Relaxed structures: Cr4AlN3

In Cr4AlN3, every Al atom was replaced by Si, V or Mo. Each began in the structure of Cr4AlN3, and the atoms and the lattice relaxed within its symmetry.

Cr4SiN3 (P63/mmc), spin-polarized, not the ground state, relaxed in PBEsol (VASP) (doubtful):
{"group": "P6_3/mmc", "cell": {"a": 2.918, "c": 20.683}, "sites": [["Cr", "4e", 0, 0, 0.1575], ["Cr", "4f", "1/3", "2/3", 0.0586], ["N", "2a", 0, 0, 0], ["N", "4f", "1/3", "2/3", 0.6129], ["Si", "2c", "1/3", "2/3", 0.25]]}

Cr4VN3 (P63/mmc), spin-polarized, unstable to distortion according to a learned potential, relaxed in PBEsol (VASP):
{"group": "P6_3/mmc", "cell": {"a": 2.847, "c": 21.888}, "sites": [["Cr", "4e", 0, 0, 0.1526], ["Cr", "4f", "1/3", "2/3", 0.0559], ["N", "2a", 0, 0, 0], ["N", "4f", "1/3", "2/3", 0.6087], ["V", "2c", "1/3", "2/3", 0.25]]}

Cr4MoN3 (P63/mmc), spin-polarized, not the ground state, relaxed in PBEsol (VASP) (doubtful):
{"group": "P6_3/mmc", "cell": {"a": 2.869, "c": 21.931}, "sites": [["Cr", "4e", 0, 0, 0.1502], ["Cr", "4f", "1/3", "2/3", 0.0555], ["Mo", "2c", "1/3", "2/3", 0.25], ["N", "2a", 0, 0, 0], ["N", "4f", "1/3", "2/3", 0.6074]]}

Cr4SiN3 (P63/mmc), held on the lattice of Cr4AlN3, spin-polarized, relaxed in r2SCAN (VASP):
{"group": "P6_3/mmc", "cell": {"a": 2.922, "c": 22.726}, "sites": [["Cr", "4e", 0, 0, 0.1616], ["Cr", "4f", "1/3", "2/3", 0.0544], ["N", "2a", 0, 0, 0], ["N", "4f", "1/3", "2/3", 0.6122], ["Si", "2c", "1/3", "2/3", 0.25]]}

Cr4SiN3 (P63/mmc), held on the lattice of Cr4AlN3, spin-polarized, relaxed in PBEsol (VASP):
{"group": "P6_3/mmc", "cell": {"a": 2.833, "c": 22.234}, "sites": [["Cr", "4e", 0, 0, 0.1611], ["Cr", "4f", "1/3", "2/3", 0.0553], ["N", "2a", 0, 0, 0], ["N", "4f", "1/3", "2/3", 0.612], ["Si", "2c", "1/3", "2/3", 0.25]]}
